Relaxed structures: CdZnTe2

In CdZnTe2, one Zn atom in 7 was replaced by Al, Cu or In. All runs used one cell of 28 atoms, in which the atoms and the lattice relaxed.

Al substituting for Zn in CdZnTe2 (R3m), 1 in 7, relaxed in r2SCAN:
{"group": "R3", "cell": {"a": 11.898, "c": 22.115}, "sites": [["Al", "3a", 0, 0, 0.8425], ["Cd", "3a", 0, 0, 0.3459], ["Cd", "9b", 0.0493, 0.8078, 0.0121], ["Cd", "9b", 0.1442, 0.4297, 0.3446], ["Te", "3a", 0, 0, 0.4738], ["Te", "3a", 0, 0, 0.9626], ["Te", "9b", 0.0481, 0.8093, 0.6298], ["Te", "9b", 0.0488, 0.8114, 0.1399], ["Te", "9b", 0.1422, 0.4293, 0.9635], ["Te", "9b", 0.1429, 0.4281, 0.4739], ["Zn", "9b", 0.043, 0.8075, 0.5098], ["Zn", "9b", 0.1465, 0.431, 0.8435]]}

Al substituting for Zn in CdZnTe2 (R3m), 1 in 7, relaxed in PBEsol:
{"group": "R3", "cell": {"a": 11.791, "c": 21.901}, "sites": [["Al", "3a", 0, 0, 0.3663], ["Cd", "3a", 0, 0, 0.8697], ["Cd", "9b", 0.0493, 0.8077, 0.5358], ["Cd", "9b", 0.1442, 0.4297, 0.8685], ["Te", "3a", 0, 0, 0.4873], ["Te", "3a", 0, 0, 0.9976], ["Te", "9b", 0.0481, 0.8094, 0.1537], ["Te", "9b", 0.0489, 0.8114, 0.6637], ["Te", "9b", 0.1419, 0.4269, 0.9976], ["Te", "9b", 0.1422, 0.4294, 0.4874], ["Zn", "9b", 0.043, 0.8075, 0.0335], ["Zn", "9b", 0.1465, 0.431, 0.3672]]}

Al substituting for Zn in CdZnTe2 (R3m), 1 in 7, relaxed in r2SCAN+D4:
{"group": "R3", "cell": {"a": 11.845, "c": 22.019}, "sites": [["Al", "3a", 0, 0, 0.3662], ["Cd", "3a", 0, 0, 0.8698], ["Cd", "9b", 0.0493, 0.8078, 0.536], ["Cd", "9b", 0.1442, 0.4297, 0.8686], ["Te", "3a", 0, 0, 0.4865], ["Te", "3a", 0, 0, 0.9977], ["Te", "9b", 0.0481, 0.8094, 0.1536], ["Te", "9b", 0.0487, 0.8113, 0.6638], ["Te", "9b", 0.1422, 0.4294, 0.4872], ["Te", "9b", 0.1426, 0.4278, 0.9977], ["Zn", "9b", 0.043, 0.8076, 0.0335], ["Zn", "9b", 0.1464, 0.431, 0.3672]]}

Cu substituting for Zn in CdZnTe2 (R3m), 1 in 7, relaxed in r2SCAN:
{"group": "R3", "cell": {"a": 11.762, "c": 22.051}, "sites": [["Cd", "3a", 0, 0, 0.3458], ["Cd", "9b", 0.0459, 0.812, 0.0124], ["Cd", "9b", 0.1424, 0.428, 0.3471], ["Cu", "3a", 0, 0, 0.8424], ["Te", "3a", 0, 0, 0.4734], ["Te", "3a", 0, 0, 0.9592], ["Te", "9b", 0.0472, 0.8089, 0.1403], ["Te", "9b", 0.0478, 0.8097, 0.6296], ["Te", "9b", 0.1429, 0.4276, 0.9629], ["Te", "9b", 0.1471, 0.4342, 0.4742], ["Zn", "9b", 0.0516, 0.8107, 0.5094], ["Zn", "9b", 0.1398, 0.4258, 0.8426]]}

Cu substituting for Zn in CdZnTe2 (R3m), 1 in 7, relaxed in PBEsol:
{"group": "R3", "cell": {"a": 11.648, "c": 21.842}, "sites": [["Cd", "3a", 0, 0, 0.7495], ["Cd", "9b", 0.0477, 0.2387, 0.4146], ["Cd", "9b", 0.1455, 0.7124, 0.7493], ["Cu", "3a", 0, 0, 0.2529], ["Te", "3a", 0, 0, 0.1364], ["Te", "3a", 0, 0, 0.6218], ["Te", "9b", 0.046, 0.2311, 0.2875], ["Te", "9b", 0.0488, 0.2393, 0.7989], ["Te", "9b", 0.1422, 0.7138, 0.6216], ["Te", "9b", 0.143, 0.7144, 0.1322], ["Zn", "9b", 0.0474, 0.2412, 0.9195], ["Zn", "9b", 0.1442, 0.7186, 0.2528]]}

Cu substituting for Zn in CdZnTe2 (R3m), 1 in 7, relaxed in r2SCAN+D4:
{"group": "R3", "cell": {"a": 11.705, "c": 21.967}, "sites": [["Cd", "3a", 0, 0, 0.6541], ["Cd", "9b", 0.0477, 0.2387, 0.3194], ["Cd", "9b", 0.1454, 0.7125, 0.6541], ["Cu", "3a", 0, 0, 0.1577], ["Te", "3a", 0, 0, 0.041], ["Te", "3a", 0, 0, 0.5265], ["Te", "9b", 0.0462, 0.2324, 0.1924], ["Te", "9b", 0.0487, 0.2391, 0.7039], ["Te", "9b", 0.1422, 0.7138, 0.5263], ["Te", "9b", 0.143, 0.7144, 0.0371], ["Zn", "9b", 0.0473, 0.2409, 0.8241], ["Zn", "9b", 0.1441, 0.7183, 0.1574]]}

In substituting for Zn in CdZnTe2 (R3m), 1 in 7, spin-polarized, relaxed in r2SCAN:
{"group": "R3", "cell": {"a": 11.977, "c": 22.111}, "sites": [["Cd", "3a", 0, 0, 0.7498], ["Cd", "9b", 0.0489, 0.2419, 0.4185], ["Cd", "9b", 0.14, 0.7151, 0.7491], ["In", "3a", 0, 0, 0.2569], ["Te", "3a", 0, 0, 0.1252], ["Te", "3a", 0, 0, 0.6213], ["Te", "9b", 0.0493, 0.2371, 0.7993], ["Te", "9b", 0.0536, 0.2622, 0.2906], ["Te", "9b", 0.1394, 0.7098, 0.621], ["Te", "9b", 0.1438, 0.7144, 0.1306], ["Zn", "9b", 0.0414, 0.2307, 0.9192], ["Zn", "9b", 0.1432, 0.7081, 0.2507]]}

In substituting for Zn in CdZnTe2 (R3m), 1 in 7, spin-polarized, relaxed in PBEsol:
{"group": "R3", "cell": {"a": 11.858, "c": 21.929}, "sites": [["Cd", "3a", 0, 0, 0.8693], ["Cd", "9b", 0.0488, 0.8063, 0.5368], ["Cd", "9b", 0.1409, 0.4253, 0.8672], ["In", "3a", 0, 0, 0.3635], ["Te", "3a", 0, 0, 0.4947], ["Te", "3a", 0, 0, 0.9975], ["Te", "9b", 0.0443, 0.8069, 0.6646], ["Te", "9b", 0.0479, 0.8104, 0.1549], ["Te", "9b", 0.1262, 0.4062, 0.995], ["Te", "9b", 0.1452, 0.4296, 0.4865], ["Zn", "9b", 0.0413, 0.8094, 0.0347], ["Zn", "9b", 0.1448, 0.4352, 0.3664]]}

In substituting for Zn in CdZnTe2 (R3m), 1 in 7, spin-polarized, relaxed in r2SCAN+D4:
{"group": "R3", "cell": {"a": 11.932, "c": 21.985}, "sites": [["Cd", "3a", 0, 0, 0.6543], ["Cd", "9b", 0.0489, 0.242, 0.3229], ["Cd", "9b", 0.1405, 0.715, 0.6542], ["In", "3a", 0, 0, 0.1634], ["Te", "3a", 0, 0, 0.0313], ["Te", "3a", 0, 0, 0.5258], ["Te", "9b", 0.0492, 0.237, 0.7039], ["Te", "9b", 0.054, 0.2636, 0.1949], ["Te", "9b", 0.139, 0.7091, 0.5258], ["Te", "9b", 0.1439, 0.7143, 0.0351], ["Zn", "9b", 0.0406, 0.23, 0.824], ["Zn", "9b", 0.1428, 0.7074, 0.1554]]}
